Computed properties of Ti3Ir4 (I4/mmm)

Ti3Ir4 was built from Ti3Cu4 (I4/mmm) by replacing Cu by Ir.

Method
VASP relaxed the cell in r2SCAN, with PBE PAW potentials (Ti_sv, Ir), a 500 eV cutoff, Gaussian smearing of 0.1 eV. A copy was also relaxed with PBEsol (VASP) and the machine-learned potential PET-OMat-S.

Computing times, on virtual CPUs of a shared Intel Xeon server
Method | k-points | One run
r2SCAN (VASP) | 12×12×12 | 3.2 min on 12 CPUs
PBEsol (VASP) | 12×12×12 | 1.8 min on 4 CPUs
rMS-RPBEl (VASP) | 12×12×12 | 7.9 min on 8 CPUs
PET-OMat-S | n/a | under 1 s on 1 CPU
One run is the wall time to compute the 7-atom cell from scratch, at fixed geometry with those k-points, plus any analysis of its bands, orbitals and charges, which differs between methods.

A machine-learned potential finds that this structure, once disturbed, distorts and gains at least 85 meV per atom. The density of states is a broadened average over interpolated bands, and can be 20% or more from the value at the Fermi level itself.

Structure
Tetragonal, I4/mmm (No. 139), with a = 3.063 Å, c = 22.480 Å
Ti 2a (0, 0, 0), 4e (0, 0, 0.2882)
Ir 4e (0, 0, 0.1522), 4e (0, 0, 0.4352)

Properties
Property | Method and value
Formation energy (eV/atom) | r2SCAN gives −0.536, PBEsol gives −0.461, PET-OMat-S gives −0.485
Volume per atom (Å³) | r2SCAN gives 15.06, PBEsol gives 14.70, PET-OMat-S gives 15.29
Density of states at E_F (states/eV per atom) | r2SCAN gives 0.93, PBEsol gives 0.94

It has no band gap in r2SCAN, and the states at the Fermi level are mainly Ir d and Ti d.

Stability
At 0 K, PET-OMat-S finds almost no stiffness against one strain.